Relaxed structures: Sc2AlN3

Films of Sc2AlN3 with (001) faces were cut to different thicknesses. Each has the bulk's composition, and bare surfaces. Indices refer to the conventional cell of the ordered crystal (C2/m). On the cubic axes of the simpler crystal in which Al and Sc aren't told apart, (001) is of the type {210}. The in-plane lattice was held at the bulk's, and all atoms relaxed.

Sc2AlN3 (C2/m), relaxed in r2SCAN (VASP):
{"group": "C2/m", "cell": {"a": 9.685, "b": 4.428, "c": 6.153, "beta": 107.79}, "sites": [["Al", "4i", 0.1671, 0, 0.0807], ["N", "4i", 0.0026, 0, 0.2312], ["N", "4i", 0.1708, 0.5, 0.5927], ["N", "4i", 0.1752, 0.5, 0.0759], ["Sc", "4i", 0.001, 0.5, 0.2436], ["Sc", "4i", 0.1665, 0, 0.5883]]}

The (001) surface of Sc2AlN3 (C2/m), 5.9 Å film, relaxed in r2SCAN (VASP):
12
Lattice="4.4282 0 0 -2.2141 4.8426 0 0 0 17.8448" pbc="T T F"
N 0 4.131 6.595
Sc 2.214 4.267 6.585
N 0 1.134 7.722
Sc 2.214 1.08 7.662
Al 0 2.986 8.126
N 2.214 3.101 8.189
N 2.214 0.634 9.655
Al 0 0.748 9.718
N 0 2.6 10.123
Sc 2.214 2.654 10.183
N 2.214 4.445 11.249
Sc 0 4.31 11.259

The (001) surface of Sc2AlN3 (C2/m), 5.9 Å film, relaxed in PBE (VASP):
12
Lattice="4.4447 0 0 -2.2223 4.8617 0 0 0 17.8448" pbc="T T F"
N 0 4.165 6.585
Sc 2.222 4.292 6.585
Sc 2.222 1.099 7.65
N 0 1.153 7.7
Al 0 3.018 8.136
N 2.222 3.127 8.201
N 2.222 0.622 9.644
Al 0 0.731 9.709
N 0 2.596 10.144
Sc 2.222 2.651 10.194
Sc 0 4.319 11.259
N 2.222 4.446 11.26

The (001) surface of Sc2AlN3 (C2/m), 11.8 Å film, relaxed in r2SCAN (VASP):
24
Lattice="4.4282 0 0 -2.2141 4.8426 0 0 0 23.7294" pbc="T T F"
N 0 4.326 6.62
Sc 2.214 4.442 6.631
Sc 2.214 1.327 7.576
N 0 1.383 7.647
Al 0 3.292 8.346
N 2.214 3.383 8.437
N 2.214 0.315 9.403
Al 0 0.396 9.451
N 0 2.263 10.313
Sc 2.214 2.317 10.366
Sc 0 4.234 11.333
N 2.214 4.279 11.302
N 2.214 1.322 12.427
Sc 0 1.368 12.396
N 0 3.338 13.416
Sc 2.214 3.284 13.364
N 0 0.444 14.327
Al 2.214 0.363 14.278
N 2.214 2.219 15.293
Al 0 2.309 15.384
N 0 4.218 16.082
Sc 2.214 4.274 16.153
Sc 2.214 1.159 17.098
N 0 1.275 17.11

The (001) surface of Sc2AlN3 (C2/m), 11.8 Å film, relaxed in PBE (VASP):
24
Lattice="4.4447 0 0 -2.2223 4.8617 0 0 0 23.7294" pbc="T T F"
N 0 4.353 6.594
Sc 2.222 4.462 6.615
Sc 2.222 1.331 7.563
N 0 1.389 7.62
Al 0 3.307 8.325
N 2.222 3.393 8.42
N 2.222 0.324 9.398
Al 0 0.4 9.444
N 0 2.276 10.313
Sc 2.222 2.328 10.364
Sc 0 4.25 11.331
N 2.222 4.294 11.306
N 2.222 1.33 12.424
Sc 0 1.373 12.399
N 0 3.348 13.416
Sc 2.222 3.296 13.365
N 0 0.438 14.332
Al 2.222 0.362 14.285
N 2.222 2.231 15.309
Al 0 2.317 15.404
N 0 4.235 16.109
Sc 2.222 4.292 16.166
Sc 2.222 1.162 17.114
N 0 1.27 17.135

The (001) surface of Sc2AlN3 (C2/m), 17.7 Å film, relaxed in r2SCAN (VASP):
36
Lattice="4.4282 0 0 -2.2141 4.8426 0 0 0 29.614" pbc="T T F"
N 0 4.325 6.622
Sc 2.214 4.44 6.632
Sc 2.214 1.324 7.583
N 0 1.38 7.653
Al 0 3.29 8.35
N 2.214 3.381 8.44
N 2.214 0.309 9.408
Al 0 0.393 9.454
N 0 2.262 10.321
Sc 2.214 2.315 10.374
Sc 0 4.237 11.341
N 2.214 4.277 11.311
N 2.214 1.319 12.418
Sc 0 1.358 12.393
N 0 3.33 13.449
Sc 2.214 3.288 13.379
Al 2.214 0.359 14.329
N 0 0.444 14.363
N 2.214 2.182 15.251
Al 0 2.267 15.285
N 0 4.138 16.165
Sc 2.214 4.18 16.235
N 0 1.307 17.196
Sc 2.214 1.268 17.221
Sc 0 3.232 18.273
N 2.214 3.191 18.303
Sc 0 0.311 19.24
N 2.214 0.364 19.293
Al 2.214 2.233 20.16
N 0 2.317 20.206
N 2.214 4.087 21.174
Al 0 4.178 21.264
N 2.214 1.246 21.961
Sc 0 1.302 22.031
Sc 2.214 3.029 22.982
N 0 3.144 22.992

The (001) surface of Sc2AlN3 (C2/m), 17.7 Å film, relaxed in PBE (VASP):
36
Lattice="4.4447 0 0 -2.2223 4.8617 0 0 0 29.614" pbc="T T F"
N 0 4.354 6.592
Sc 2.222 4.461 6.613
Sc 2.222 1.33 7.564
N 0 1.388 7.622
Al 0 3.307 8.324
N 2.222 3.392 8.418
N 2.222 0.319 9.397
Al 0 0.398 9.44
N 0 2.276 10.315
Sc 2.222 2.326 10.367
Sc 0 4.254 11.332
N 2.222 4.293 11.308
N 2.222 1.327 12.406
Sc 0 1.364 12.387
N 0 3.341 13.439
Sc 2.222 3.302 13.373
Al 2.222 0.36 14.326
N 0 0.441 14.36
N 2.222 2.195 15.254
Al 0 2.276 15.288
N 0 4.157 16.175
Sc 2.222 4.196 16.241
N 0 1.309 17.208
Sc 2.222 1.272 17.228
Sc 0 3.244 18.282
N 2.222 3.205 18.306
Sc 0 0.31 19.247
N 2.222 0.361 19.299
Al 2.222 2.238 20.174
N 0 2.317 20.217
N 2.222 4.106 21.196
Al 0 4.191 21.29
N 2.222 1.249 21.992
Sc 0 1.306 22.05
Sc 2.222 3.037 23.001
N 0 3.145 23.022
